Relaxed structures: Co3NiSi8

One point defect at a time was put into Co3NiSi8: Ni-on-Co antisite (site 1 of 2); H interstitial. The perfect cell has 24 atoms. Its lattice was held, and the atoms relaxed.

Co3NiSi8 (Cmmm), relaxed in LDA (VASP):
{"group": "Cmmm", "cell": {"a": 7.501, "b": 10.591, "c": 3.739}, "sites": [["Co", "2b", 0, 0.5, 0], ["Co", "4f", 0.25, 0.25, 0.5], ["Ni", "2a", 0, 0, 0], ["Si", "4j", 0, 0.1278, 0.5], ["Si", "4j", 0, 0.3754, 0.5], ["Si", "8p", 0.2466, 0.3742, 0]]}

A neutral Ni-on-Co antisite (site 1 of 2) in Co3NiSi8 (Cmmm), 24-atom cell, relaxed in LDA (VASP):
{"group": "C2/m", "cell": {"a": 12.978, "b": 7.477, "c": 7.501, "beta": 125.31}, "sites": [["Co", "2b", 0, 0.5, 0], ["Co", "2c", 0, 0, 0.5], ["Co", "2d", 0, 0.5, 0.5], ["Co", "4f", 0.25, 0.25, 0.5], ["Ni", "2a", 0, 0, 0], ["Ni", "4e", 0.25, 0.25, 0], ["Si", "4i", 0.1217, 0.5, 0.8709], ["Si", "4i", 0.1234, 0, 0.8707], ["Si", "4i", 0.1251, 0.5, 0.3759], ["Si", "4i", 0.1269, 0, 0.3797], ["Si", "8j", 0.1238, 0.2507, 0.6203], ["Si", "8j", 0.1256, 0.2527, 0.1291]]}

A neutral H interstitial in Co3NiSi8 (Cmmm), 24-atom cell, relaxed in LDA (VASP):
25
Lattice="0 0 7.477 3.7504 -5.2957 3.7385 3.7504 5.2957 3.7385" pbc="T T T"
Si 1.874 -1.297 3.757
Co 3.736 0.01 3.783
Si 1.874 1.317 3.757
Si 3.733 -3.92 5.613
Co 1.872 -2.588 5.636
Co 5.607 -2.649 5.612
Co 1.872 2.609 5.636
Co 5.607 2.669 5.612
Si 3.733 3.94 5.613
Si 3.763 -1.291 5.66
Si 3.763 1.311 5.66
Si 5.672 -1.412 7.475
Si 1.937 -1.294 7.51
Ni 0.019 0.01 7.481
Si 1.937 1.314 7.51
Si 5.672 1.432 7.475
Co 3.871 0.01 7.599
H 4.915 0.01 8.624
Si 3.735 -3.95 9.342
Si 3.735 3.971 9.343
Si 3.726 -1.38 9.439
Si 3.726 1.4 9.439
Si 5.581 -1.338 11.23
Ni 7.459 0.01 11.202
Si 5.581 1.358 11.23
